Relaxed structures from a DFT study of interstitial C in BaTiO3 (P4mm)

They can include metastable forms and reference structures, such as a clean host or a free molecule. Learned potentials proposed many of the starting structures, and made any amorphous part.

A periodic cell (Ba12CO36Ti12, charge -2), relaxed in r2SCAN:
61
Lattice="-3.972 -7.944 -4.1134 3.972 -7.944 4.1134 -7.944 3.972 4.1134" pbc="T T T"
Ba -4.031 -7.926 -4.041
O -4.099 -5.94 -2.107
O -4.018 -9.864 -1.986
O -2.024 -7.918 -2.036
Ti -2.021 -5.929 -2.021
Ti -2.046 -9.859 -1.945
Ti -5.963 -5.947 -1.899
O -1.008 -5.929 -0.444
O -2.032 -9.906 -0.043
O -6 -5.951 -0.013
O -9.962 -5.9 0.042
Ba -7.99 -3.987 0.036
O -2.047 -1.972 -0.012
Ba -4.032 -11.885 0.088
Ba -0.08 -11.897 0.072
Ba 0.021 -8.086 0.14
Ba -4.059 -7.969 0.086
Ba -8.032 -7.917 0.083
C -2.197 -5.93 0.144
Ba -4.063 -3.923 0.088
Ba 0.037 -3.777 0.142
O -7.845 -1.975 1.696
O -6.027 -11.865 2.111
O -2.065 -11.924 2.076
O 1.942 -11.89 2.073
O -0.037 -9.959 2.083
O -4.038 -9.919 2.103
O -6.018 -7.924 2.084
O 1.918 -7.937 2.095
O -7.981 -5.947 2.093
O -4.034 -5.94 2.142
Ti -2.086 -5.932 2.131
O -0.063 -5.935 2.122
O -5.993 -3.984 2.094
O 1.927 -3.962 2.094
O -4.001 -1.953 2.089
O -6.006 0.031 2.118
O -2.061 0.038 2.092
O -4.049 2.008 2.096
Ti -6.037 -9.912 2.19
Ti -2.036 -9.892 2.222
Ti 1.947 -9.94 2.242
O -2.027 -7.995 2.189
Ti -6.018 -5.944 2.204
Ti 1.882 -5.93 2.211
O -2.028 -3.872 2.212
Ti -6.074 -1.971 2.17
Ti -2.091 -1.985 2.249
O -6.064 -1.979 4.05
O -6.068 -9.896 4.079
O -1.949 -9.938 4.069
O -5.995 -5.973 4.081
O 1.905 -5.945 4.062
O -2.076 -1.939 4.147
Ba -4.011 -7.9 4.174
Ba -0.063 -7.919 4.206
Ba -4.049 -3.947 4.216
O -2.054 -5.923 4.276
O -4.054 -5.927 6.234
Ti -2.005 -5.942 6.208
O -4.05 -1.963 6.184

A periodic cell (Ba26CO78Ti26, charge +2), relaxed in r2SCAN:
131
Lattice="11.9159 3.972 0 0 11.9159 -4.1134 3.972 0 12.3402" pbc="T T T"
Ti 9.904 9.932 -2.171
Ti 9.952 13.89 -2.172
Ti 1.963 9.829 -2.079
Ti 5.95 9.943 -2.149
O 1.966 7.985 -1.998
O 5.947 7.954 -2.012
O 7.936 9.915 -2.012
O 11.912 9.926 -2.007
O 3.939 9.986 -1.979
O 5.968 11.924 -2.019
O 9.914 11.886 -2.02
O 7.955 13.889 -2.011
O 11.876 13.88 -1.972
O 1.822 12.026 -1.729
O 1.967 1.982 -0.169
Ba 4.073 4.066 -0.182
Ba 7.95 3.975 -0.052
Ba 11.86 7.96 -0.071
Ba 7.93 7.927 -0.031
Ba 3.975 7.954 -0.035
Ba 3.993 11.904 0.004
Ba 7.927 11.884 -0.021
Ba 11.861 11.895 -0.019
O 5.988 1.991 0.083
O 1.983 5.986 0.084
O 5.974 5.963 0.108
O 1.963 9.908 0.137
O 5.96 9.913 0.11
O 9.92 9.894 0.126
O 9.998 5.937 0.167
O 9.863 13.826 0.171
Ti 2.354 2.399 1.583
Ti 6.058 1.989 1.925
Ti 1.935 6.062 1.922
Ti 5.874 5.949 1.958
Ti 9.812 5.915 2.02
Ti 1.955 9.942 1.98
Ti 5.929 9.903 1.953
Ti 9.894 9.883 1.971
Ti 9.841 13.809 2.031
O 4.071 2.029 2.06
O 9.928 3.944 2.137
O 5.986 3.982 2.098
O 2.03 4.101 2.103
O 7.984 5.949 2.118
O 3.996 5.967 2.086
O 2.002 7.942 2.125
O 5.976 7.928 2.111
O 10.01 7.893 2.132
O 3.988 9.907 2.104
O 7.965 9.881 2.113
O 11.933 9.937 2.092
O 5.962 11.888 2.109
O 9.912 11.871 2.144
O 11.919 13.849 2.142
O 7.927 13.866 2.143
O 13.886 15.839 2.172
O 12.142 5.788 2.345
C 1.444 1.358 2.885
Ba 7.909 3.936 4.12
Ba 3.982 3.97 4.132
Ba 3.969 7.933 4.093
Ba 7.923 7.927 4.105
Ba 11.911 7.939 4.117
Ba 3.973 11.879 4.091
Ba 7.918 11.874 4.096
Ba 11.904 11.895 4.102
O 1.731 1.675 4.196
O 5.96 1.976 4.243
O 5.943 5.943 4.234
O 9.918 5.935 4.237
O 5.95 9.9 4.228
O 9.929 9.9 4.231
O 13.905 9.924 4.235
O 9.927 13.865 4.215
O 13.915 13.876 4.243
Ba 11.705 3.776 4.284
Ti 5.914 1.953 6.096
Ti 5.939 5.939 6.085
Ti 9.883 5.932 6.094
Ti 5.934 9.901 6.059
Ti 9.913 9.892 6.069
Ti 13.891 9.94 6.063
Ti 9.911 13.866 6.064
Ti 13.887 13.892 6.073
O 3.933 1.948 6.168
O 5.941 3.964 6.219
O 3.962 5.931 6.221
O 7.928 5.959 6.228
O 5.943 7.943 6.236
O 9.92 7.94 6.226
O 13.884 7.864 6.158
O 3.98 9.93 6.237
O 7.937 9.921 6.229
O 11.917 9.911 6.223
O 5.959 11.907 6.175
O 9.931 11.912 6.223
O 13.908 11.894 6.227
O 11.94 13.892 6.214
O 9.888 3.96 6.259
O 11.889 5.929 6.27
Ti 13.821 5.917 6.267
Ba 11.873 3.926 8.238
Ba 3.961 3.96 8.184
Ba 7.92 3.956 8.195
Ba 3.964 7.933 8.195
Ba 7.92 7.949 8.208
Ba 11.887 7.958 8.21
Ba 3.981 11.916 8.219
Ba 7.967 11.873 8.17
Ba 11.921 11.899 8.181
O 5.93 1.974 8.287
O 13.877 5.939 8.253
O 5.939 5.974 8.331
O 9.921 5.975 8.321
O 9.915 9.93 8.349
O 13.895 9.898 8.334
O 13.907 13.901 8.338
O 5.939 10.002 8.422
Ti 5.939 1.927 10.165
Ti 5.927 5.891 10.171
Ti 13.896 5.944 10.181
Ti 9.924 5.982 10.15
O 3.947 1.986 10.265
O 7.967 1.986 10.287
O 5.954 4.008 10.289
O 9.946 3.984 10.305
O 13.911 3.987 10.326
O 7.947 5.987 10.312
O 11.937 5.965 10.316
O 13.898 7.912 10.323

A periodic cell (Ba26CO78Ti26, charge +4), relaxed in r2SCAN:
131
Lattice="11.9159 3.972 0 0 11.9159 -4.1134 3.972 0 12.3402" pbc="T T T"
Ti 9.984 9.848 -2.175
Ti 6.056 9.943 -2.184
Ti 2.199 9.993 -2.115
Ti 9.738 13.699 -2.133
O 1.875 8.027 -1.988
O 5.986 7.965 -2.023
O 4.002 9.901 -2.021
O 11.92 9.917 -2.005
O 7.963 9.977 -2.022
O 5.943 11.928 -2.018
O 10.03 11.925 -1.99
O 7.931 13.857 -2.002
O 11.67 14.738 -2.006
O 2.155 11.924 -1.926
Ba 3.967 3.981 -0.076
Ba 7.926 3.986 -0.099
Ba 11.944 7.937 -0.068
Ba 7.914 7.966 -0.08
Ba 3.98 7.935 -0.03
Ba 4.035 11.909 0.04
Ba 7.92 11.885 0.012
Ba 11.948 11.898 0.026
O 5.971 1.989 0.111
O 1.987 5.939 0.126
O 5.95 5.954 0.104
O 1.975 9.928 0.118
O 5.97 9.923 0.112
O 9.939 9.921 0.11
O 9.961 13.911 0.063
O 1.955 1.951 0.18
O 9.941 5.967 0.167
Ti 5.96 1.987 1.932
Ti 5.866 5.948 1.937
Ti 9.93 10.006 1.942
Ti 9.935 13.932 1.942
Ti 2.179 1.932 2.001
Ti 1.944 5.928 1.959
Ti 9.716 6.162 1.982
Ti 2.05 9.874 1.998
Ti 5.986 9.9 1.954
O 4.001 2.033 2.097
O 1.867 3.882 2.13
O 6 3.959 2.099
O 9.807 3.975 2.132
C 11.092 3.976 2.112
O 11.67 5.131 2.107
O 3.965 5.892 2.096
O 7.922 5.996 2.104
O 2.011 7.916 2.106
O 5.942 7.924 2.093
O 10.026 7.938 2.123
O 3.98 9.908 2.098
O 7.965 9.887 2.09
O 11.926 9.941 2.099
O 5.981 11.91 2.1
O 9.923 11.901 2.082
O 7.966 13.903 2.077
O 11.917 13.863 2.13
O 2.04 11.911 2.167
Ba 3.999 11.914 4.039
Ba 3.99 3.983 4.105
Ba 3.98 7.922 4.08
Ba 7.926 7.967 4.112
Ba 11.939 7.97 4.15
Ba 7.953 11.923 4.066
Ba 11.916 11.915 4.077
O 1.98 1.99 4.231
O 5.972 1.99 4.228
Ba 7.906 3.99 4.152
O 5.96 5.963 4.219
O 9.959 5.954 4.178
O 5.979 9.91 4.175
O 9.934 9.931 4.207
O 13.916 9.92 4.219
O 9.928 13.907 4.201
O 13.909 13.879 4.19
Ba 12.07 3.982 4.556
Ti 5.982 9.909 5.999
Ti 9.932 9.951 6.036
Ti 9.928 13.918 6.028
Ti 13.891 13.88 6.012
Ti 6 1.988 6.068
Ti 5.962 5.963 6.055
Ti 9.933 6.014 6.056
Ti 13.98 6.01 6.112
Ti 13.918 9.945 6.055
O 6.004 11.928 6.13
O 3.985 2 6.212
O 5.976 3.984 6.207
O 9.938 3.956 6.213
O 3.986 5.981 6.216
O 7.96 5.964 6.196
O 11.91 5.992 6.249
O 9.924 7.944 6.193
O 5.983 7.961 6.202
O 13.933 7.95 6.222
O 3.988 9.908 6.152
O 7.953 9.934 6.198
O 11.927 9.919 6.194
O 9.941 11.925 6.191
O 13.902 11.921 6.207
O 11.933 13.913 6.197
Ba 4.072 11.923 7.82
Ba 7.971 11.915 8.129
Ba 11.903 11.886 8.118
Ba 4.009 3.994 8.179
Ba 7.964 4.008 8.178
Ba 11.919 3.982 8.22
Ba 4.002 7.952 8.15
Ba 7.955 7.962 8.175
Ba 11.918 7.951 8.169
O 5.99 2.014 8.282
O 5.964 5.997 8.341
O 9.925 5.978 8.325
O 13.913 5.985 8.305
O 9.947 9.942 8.327
O 13.919 9.941 8.341
O 5.927 9.977 8.4
O 13.914 13.897 8.4
Ti 5.995 2.029 10.099
Ti 13.895 5.953 10.127
Ti 5.965 5.994 10.166
Ti 9.926 5.983 10.156
O 3.987 2.027 10.264
O 7.952 2.003 10.314
O 5.981 3.989 10.306
O 9.929 3.989 10.311
O 13.907 3.982 10.281
O 7.931 6.015 10.322
O 11.934 5.969 10.31
O 13.898 7.956 10.319

A periodic cell (Ba26CO78Ti26), relaxed in r2SCAN:
131
Lattice="11.9159 3.972 0 0 11.9159 -4.1134 3.972 0 12.3402" pbc="T T T"
Ti 9.9 9.948 -2.167
Ti 1.967 9.933 -2.143
Ti 5.942 9.937 -2.145
Ti 9.929 13.901 -2.141
O 1.982 7.965 -1.993
O 5.936 7.962 -1.996
O 7.933 9.946 -1.999
O 3.954 9.964 -1.995
O 11.902 9.973 -2.025
O 5.962 11.927 -1.99
O 9.912 11.936 -1.992
O 1.927 11.953 -2.018
O 7.95 13.926 -1.993
O 11.907 13.904 -1.986
Ba 11.904 8.073 -0.138
O 2.151 1.982 -0.015
Ba 3.979 3.987 -0.044
Ba 7.917 3.958 -0.04
O 9.741 5.955 -0.029
Ba 3.957 7.952 -0.019
Ba 7.912 7.958 -0.032
Ba 3.963 11.919 -0.001
Ba 7.932 11.922 -0.008
Ba 11.903 11.929 -0.013
O 5.957 1.98 0.126
O 1.973 5.968 0.126
O 5.94 5.961 0.12
O 1.982 9.932 0.137
O 5.944 9.934 0.13
O 9.919 9.94 0.126
O 9.918 13.902 0.139
O 11.875 5.964 1.291
Ti 2.095 1.986 1.911
Ti 9.817 5.95 1.927
Ti 5.974 1.986 1.966
Ti 1.962 5.955 1.967
Ti 5.924 5.951 1.964
Ti 1.987 9.919 1.993
Ti 5.944 9.926 1.975
Ti 9.919 9.921 1.968
Ti 9.899 13.89 1.998
O 3.993 1.983 2.128
O 1.93 3.926 2.091
O 5.947 3.967 2.118
O 9.967 4.009 2.097
O 3.946 5.927 2.115
O 7.902 5.951 2.118
O 1.982 7.923 2.121
O 5.936 7.93 2.116
O 9.967 7.904 2.097
O 3.967 9.918 2.127
O 7.949 9.897 2.114
O 11.909 9.923 2.121
O 5.959 11.897 2.128
O 9.92 11.897 2.124
O 7.945 13.889 2.132
O 11.914 13.885 2.123
O 13.899 15.865 2.15
C 11.922 5.944 2.529
Ba 3.966 3.963 4.114
Ba 7.928 3.962 4.112
Ba 3.964 7.923 4.096
Ba 7.936 7.929 4.097
Ba 3.963 11.924 4.112
Ba 7.926 11.911 4.1
Ba 11.904 11.902 4.093
Ba 11.905 3.896 4.232
O 5.945 5.951 4.244
Ba 11.913 8.004 4.222
O 5.96 9.911 4.215
O 9.921 9.914 4.239
O 13.896 9.914 4.245
O 9.941 13.887 4.214
O 13.889 13.875 4.212
O 2.085 1.984 4.332
O 5.952 1.979 4.261
O 9.81 5.953 4.309
Ti 13.866 13.883 6.049
Ti 5.933 1.979 6.113
Ti 5.957 5.947 6.09
Ti 9.899 5.953 6.11
Ti 13.901 5.953 6.131
Ti 5.953 9.905 6.051
Ti 9.912 9.929 6.087
Ti 13.909 9.928 6.098
Ti 9.9 13.896 6.058
O 5.949 3.968 6.241
O 3.96 5.958 6.243
O 11.905 5.955 6.231
O 5.953 7.942 6.226
O 3.967 9.899 6.193
O 7.936 9.924 6.225
O 11.906 9.927 6.235
O 5.958 11.889 6.211
O 9.928 11.909 6.225
O 13.891 11.91 6.228
O 11.92 13.891 6.217
O 3.996 1.976 6.287
O 9.917 3.956 6.259
O 7.905 5.955 6.272
O 9.917 7.954 6.255
O 13.899 7.955 6.267
Ba 3.959 11.79 8.088
Ba 3.963 3.956 8.227
Ba 7.919 3.958 8.219
Ba 11.91 3.98 8.22
Ba 3.964 7.939 8.203
Ba 11.91 7.936 8.222
Ba 7.931 7.955 8.21
Ba 7.951 11.904 8.188
Ba 11.904 11.92 8.199
O 5.944 5.977 8.339
O 9.892 5.965 8.344
O 13.881 9.955 8.338
O 5.96 1.98 8.368
O 13.898 5.958 8.376
O 5.946 9.926 8.355
O 9.921 9.938 8.355
O 13.894 13.894 8.358
Ti 5.96 5.971 10.17
Ti 9.918 5.961 10.179
Ti 5.935 1.974 10.255
O 7.986 1.983 10.292
O 13.888 3.946 10.32
O 5.955 4.002 10.326
O 9.923 3.975 10.331
O 7.927 5.975 10.338
O 11.87 5.967 10.288
Ti 13.864 5.958 10.267
O 13.887 7.976 10.325
O 3.978 1.987 10.374

A periodic cell (Ba26CO78Ti26, charge -2), relaxed in r2SCAN:
131
Lattice="11.9159 3.972 0 0 11.9159 -4.1134 3.972 0 12.3402" pbc="T T T"
Ti 1.98 9.945 -2.109
Ti 5.959 9.934 -2.124
Ti 9.93 9.946 -2.138
Ti 9.927 13.917 -2.117
O 2.001 7.948 -1.978
O 5.956 7.954 -1.981
O 3.982 9.947 -1.97
O 7.947 9.939 -1.981
O 11.917 9.967 -2.006
O 1.963 11.904 -1.967
O 5.971 11.92 -1.974
O 9.929 11.921 -1.984
O 7.963 13.916 -1.974
O 11.925 13.88 -1.952
O 2.119 1.987 -0.06
O 9.806 5.959 -0.075
Ba 11.924 8.024 -0.074
Ba 3.97 3.97 0.002
Ba 7.954 3.977 0.001
Ba 3.976 7.939 0.003
Ba 7.957 7.94 -0.002
Ba 3.983 11.919 0.025
Ba 7.943 11.922 0.01
Ba 11.924 11.905 0.014
O 5.978 1.989 0.132
O 1.991 5.966 0.144
O 5.946 5.959 0.123
O 5.963 9.928 0.144
O 9.931 9.943 0.139
O 2.006 9.91 0.162
O 9.932 13.887 0.16
C 11.925 5.964 1.555
Ti 5.939 1.988 1.985
Ti 2.001 5.929 2.007
Ti 5.983 5.953 1.974
Ti 2.014 9.897 2.03
Ti 5.97 9.926 1.995
Ti 9.944 9.906 1.998
Ti 9.92 13.872 2.026
Ti 1.97 1.983 2.088
O 4.008 1.987 2.087
O 1.96 3.985 2.148
O 5.963 3.973 2.133
O 9.967 3.965 2.136
O 3.97 5.945 2.136
O 7.92 5.96 2.074
Ti 9.951 5.952 2.074
O 2.001 7.946 2.145
O 5.956 7.942 2.13
O 9.965 7.959 2.139
O 7.95 9.918 2.138
O 5.965 11.903 2.143
O 9.924 11.918 2.148
O 13.91 15.877 2.148
O 3.985 9.929 2.154
O 11.918 9.955 2.161
O 11.923 13.883 2.163
O 11.906 5.956 2.877
Ba 3.99 3.97 4.137
Ba 7.934 3.953 4.127
Ba 3.987 7.93 4.121
Ba 7.947 7.945 4.117
Ba 3.976 11.948 4.141
Ba 7.929 11.927 4.131
Ba 11.92 11.917 4.128
O 5.975 9.915 4.242
O 9.953 13.899 4.24
O 13.911 13.883 4.234
O 2.106 1.989 4.296
O 5.959 1.983 4.289
Ba 11.932 3.844 4.256
O 5.971 5.96 4.26
O 9.802 5.956 4.273
Ba 11.932 8.069 4.257
O 9.925 9.944 4.276
O 13.918 9.945 4.274
Ti 5.984 5.956 6.116
Ti 9.927 5.951 6.111
Ti 5.957 9.927 6.092
Ti 9.919 9.947 6.132
Ti 13.933 9.949 6.142
Ti 9.917 13.908 6.097
Ti 13.892 13.905 6.092
Ti 5.955 1.981 6.175
O 11.901 5.961 6.213
Ti 13.926 5.954 6.17
O 5.969 7.944 6.244
O 3.985 9.9 6.216
O 5.966 11.889 6.217
O 13.912 11.919 6.249
O 11.936 13.898 6.239
O 3.994 1.985 6.29
O 7.957 1.983 6.262
O 5.961 3.98 6.256
O 9.928 3.97 6.261
O 3.977 5.964 6.267
O 7.923 5.96 6.285
O 9.928 7.955 6.26
O 13.91 7.96 6.261
O 7.95 9.931 6.259
O 11.916 9.95 6.282
O 9.933 11.923 6.261
Ba 7.931 3.956 8.244
Ba 11.939 3.992 8.241
Ba 11.94 7.93 8.245
Ba 3.984 7.952 8.24
Ba 7.946 7.954 8.236
Ba 3.978 11.841 8.159
Ba 7.934 11.927 8.24
Ba 11.919 11.934 8.236
O 5.977 1.984 8.343
Ba 3.981 3.944 8.256
O 9.911 5.963 8.347
O 13.897 5.963 8.323
O 13.902 9.957 8.346
O 5.961 5.978 8.355
O 5.963 9.925 8.369
O 9.93 9.939 8.368
O 13.911 13.899 8.357
Ti 5.978 5.97 10.205
Ti 9.949 5.96 10.201
O 3.975 1.988 10.349
Ti 5.963 1.988 10.341
O 7.995 1.985 10.313
O 13.907 3.948 10.319
O 5.966 3.998 10.329
O 11.871 5.963 10.303
Ti 13.918 5.963 10.337
O 13.905 7.977 10.322
O 9.936 3.973 10.356
O 7.939 5.966 10.356

A periodic cell (Ba26CO78Ti26, charge -1, atomic moments summing to 0.7 μB), relaxed in r2SCAN:
131
Lattice="11.9159 3.972 0 0 11.9159 -4.1134 3.972 0 12.3402" pbc="T T T"
Ti 9.925 9.942 -2.159
Ti 1.984 9.932 -2.127
Ti 5.959 9.935 -2.14
Ti 9.932 13.907 -2.132
O 1.995 7.962 -1.987
O 5.953 7.959 -1.995
O 7.948 9.944 -1.995
O 3.975 9.954 -1.984
O 11.916 9.969 -2.015
O 1.962 11.934 -1.974
O 5.974 11.925 -1.986
O 9.929 11.932 -1.988
O 7.963 13.92 -1.987
O 11.923 13.899 -1.973
O 2.118 1.99 -0.082
O 9.803 5.962 -0.112
Ba 11.925 8.02 -0.091
Ba 3.97 3.969 -0.013
Ba 7.947 3.979 -0.012
Ba 3.974 7.943 -0.014
Ba 7.944 7.944 -0.012
Ba 3.985 11.921 0.013
Ba 7.943 11.925 -0.005
Ba 11.92 11.914 -0.003
O 5.982 1.99 0.124
O 1.989 5.964 0.137
O 5.946 5.961 0.114
O 2.003 9.911 0.148
O 5.965 9.929 0.135
O 9.932 9.935 0.134
O 9.933 13.89 0.151
C 11.911 5.964 1.553
Ti 5.955 1.988 1.971
Ti 1.99 5.946 1.984
Ti 5.961 5.954 1.96
Ti 2.01 9.907 2.006
Ti 5.963 9.926 1.982
Ti 9.937 9.92 1.979
Ti 9.919 13.88 2.009
Ti 2.013 1.986 2.11
O 4.005 1.99 2.073
O 1.961 3.963 2.138
O 5.964 3.973 2.123
O 9.96 3.99 2.136
O 3.968 5.94 2.123
O 7.921 5.959 2.066
Ti 9.901 5.954 2.116
O 2.001 7.932 2.135
O 5.954 7.937 2.122
O 9.958 7.933 2.136
O 3.985 9.922 2.135
O 7.957 9.912 2.125
O 11.92 9.938 2.137
O 5.97 11.899 2.131
O 9.929 11.905 2.137
O 7.962 13.893 2.135
O 11.928 13.877 2.147
O 13.912 15.866 2.129
O 11.907 5.959 2.852
Ba 7.926 3.946 4.122
Ba 3.987 3.968 4.128
Ba 3.984 7.928 4.107
Ba 7.936 7.951 4.114
Ba 3.979 11.944 4.125
Ba 7.931 11.923 4.115
Ba 11.923 11.912 4.11
Ba 11.934 3.847 4.247
O 5.97 5.958 4.248
O 9.791 5.955 4.248
Ba 11.936 8.066 4.249
O 5.972 9.914 4.229
O 9.956 13.895 4.224
O 13.911 13.881 4.224
O 2.114 1.988 4.271
O 5.962 1.981 4.273
O 9.93 9.937 4.263
O 13.916 9.943 4.264
Ti 5.955 1.98 6.149
Ti 5.979 5.956 6.1
Ti 9.928 5.955 6.097
Ti 5.959 9.924 6.071
Ti 9.921 9.95 6.112
Ti 13.932 9.948 6.122
Ti 9.922 13.908 6.075
Ti 13.892 13.901 6.068
O 5.962 3.975 6.244
O 9.928 3.967 6.247
O 11.891 5.958 6.185
Ti 13.931 5.957 6.184
O 5.966 7.946 6.238
O 9.925 7.949 6.247
O 13.911 7.964 6.246
O 3.982 9.908 6.209
O 7.95 9.933 6.244
O 5.967 11.887 6.208
O 9.936 11.921 6.245
O 13.912 11.924 6.245
O 11.935 13.9 6.225
O 4.001 1.981 6.269
O 3.978 5.965 6.252
O 7.922 5.958 6.269
O 11.92 9.949 6.266
Ba 3.981 11.848 8.142
Ba 3.978 3.943 8.239
Ba 7.931 3.958 8.224
Ba 11.937 3.992 8.225
O 13.893 5.96 8.242
Ba 11.934 7.929 8.226
Ba 3.98 7.952 8.221
Ba 7.945 7.952 8.218
Ba 7.939 11.932 8.226
Ba 11.919 11.93 8.217
O 5.98 1.983 8.341
O 5.958 5.98 8.341
O 9.909 5.963 8.328
O 13.902 9.959 8.34
O 5.963 9.934 8.366
O 9.929 9.94 8.358
O 13.908 13.911 8.361
Ti 5.973 5.965 10.178
Ti 9.94 5.96 10.179
O 3.962 1.991 10.323
Ti 5.969 1.984 10.32
O 7.997 1.988 10.294
O 5.963 4.009 10.317
O 9.934 3.976 10.339
O 13.903 3.953 10.302
O 7.938 5.971 10.339
O 11.872 5.967 10.275
O 13.899 7.979 10.303
Ti 13.906 5.96 10.351

A periodic cell (Ba26CO78Ti26, charge +1, atomic moments summing to 0.7 μB), relaxed in r2SCAN:
131
Lattice="11.9159 3.972 0 0 11.9159 -4.1134 3.972 0 12.3402" pbc="T T T"
Ti 5.95 9.94 -2.153
Ti 9.907 9.944 -2.17
Ti 1.982 9.934 -2.143
Ti 9.954 13.9 -2.142
O 1.986 7.968 -1.998
O 5.944 7.96 -2.004
O 7.942 9.943 -2.004
O 3.962 9.967 -1.998
O 11.91 9.97 -2.026
O 5.975 11.928 -1.995
O 9.921 11.936 -1.997
O 1.943 11.969 -1.996
O 7.961 13.928 -1.992
O 11.913 13.915 -1.985
Ba 7.914 3.947 -0.064
Ba 3.992 3.993 -0.065
Ba 11.907 8.073 -0.142
O 2.16 1.983 0.05
Ba 3.956 7.953 -0.028
Ba 7.902 7.969 -0.049
Ba 3.979 11.903 0.007
Ba 7.941 11.912 -0.008
Ba 11.906 11.924 -0.014
O 5.969 1.98 0.124
O 1.978 5.959 0.131
O 5.941 5.96 0.122
O 9.744 5.955 0.052
O 1.988 9.926 0.138
O 5.948 9.93 0.13
O 9.923 9.928 0.13
O 9.921 13.894 0.139
O 11.899 5.968 1.318
Ti 2.216 1.985 1.915
Ti 9.693 5.95 1.921
Ti 6.036 1.987 1.959
Ti 5.867 5.949 1.959
Ti 1.945 5.953 1.971
Ti 1.993 9.914 1.99
Ti 5.946 9.919 1.974
Ti 9.912 9.915 1.971
Ti 9.904 13.882 1.995
O 4.029 1.982 2.139
O 1.947 3.911 2.114
O 5.954 3.967 2.117
O 9.963 4.023 2.118
O 3.949 5.923 2.117
O 7.881 5.951 2.136
O 1.985 7.915 2.12
O 5.934 7.925 2.117
O 9.96 7.886 2.116
O 3.97 9.915 2.126
O 7.951 9.89 2.115
O 11.913 9.907 2.122
O 5.961 11.895 2.126
O 9.924 11.886 2.122
O 7.947 13.884 2.133
O 11.918 13.879 2.123
O 13.903 15.867 2.142
C 11.925 5.935 2.516
Ba 3.978 3.969 4.127
Ba 7.931 3.955 4.127
Ba 3.966 7.928 4.102
Ba 7.93 7.938 4.111
Ba 3.967 11.914 4.103
Ba 7.931 11.903 4.095
Ba 11.907 11.899 4.093
Ba 11.91 3.876 4.241
O 5.945 5.951 4.246
Ba 11.915 8.015 4.228
O 5.962 9.915 4.218
O 9.924 9.913 4.237
O 13.903 9.915 4.245
O 9.939 13.884 4.212
O 13.894 13.879 4.213
O 2.073 1.981 4.299
O 5.962 1.976 4.254
O 9.839 5.952 4.288
Ti 13.874 13.883 6.047
Ti 5.941 1.973 6.097
Ti 5.959 5.949 6.088
Ti 9.907 5.952 6.099
Ti 13.906 5.952 6.105
Ti 5.957 9.908 6.053
Ti 9.918 9.928 6.083
Ti 13.915 9.928 6.096
Ti 9.909 13.891 6.051
O 5.955 3.965 6.239
O 3.967 5.957 6.244
O 11.915 5.952 6.225
O 5.959 7.945 6.228
O 9.925 7.951 6.247
O 3.972 9.904 6.196
O 7.942 9.925 6.223
O 11.913 9.927 6.232
O 5.963 11.901 6.215
O 9.932 11.911 6.22
O 13.899 11.914 6.227
O 11.923 13.892 6.211
O 3.993 1.974 6.271
O 9.924 3.954 6.251
O 7.921 5.955 6.259
O 13.905 7.949 6.258
Ba 3.966 11.792 8.088
Ba 3.97 3.962 8.217
Ba 7.931 3.962 8.21
Ba 11.911 3.973 8.212
Ba 3.972 7.94 8.202
Ba 11.913 7.94 8.212
Ba 7.939 7.955 8.205
Ba 7.969 11.893 8.174
Ba 11.916 11.916 8.19
O 5.954 5.973 8.337
O 9.91 5.965 8.34
O 9.929 9.937 8.349
O 13.89 9.948 8.337
O 5.956 1.979 8.366
O 13.908 5.957 8.373
O 5.953 9.936 8.358
O 13.901 13.902 8.361
Ti 5.945 1.975 10.218
Ti 5.964 5.969 10.165
Ti 9.921 5.965 10.17
Ti 13.873 5.957 10.222
O 7.978 1.984 10.301
O 5.961 3.997 10.326
O 9.929 3.975 10.323
O 13.896 3.956 10.324
O 7.936 5.976 10.332
O 11.894 5.966 10.302
O 13.895 7.964 10.328
O 3.982 1.987 10.393
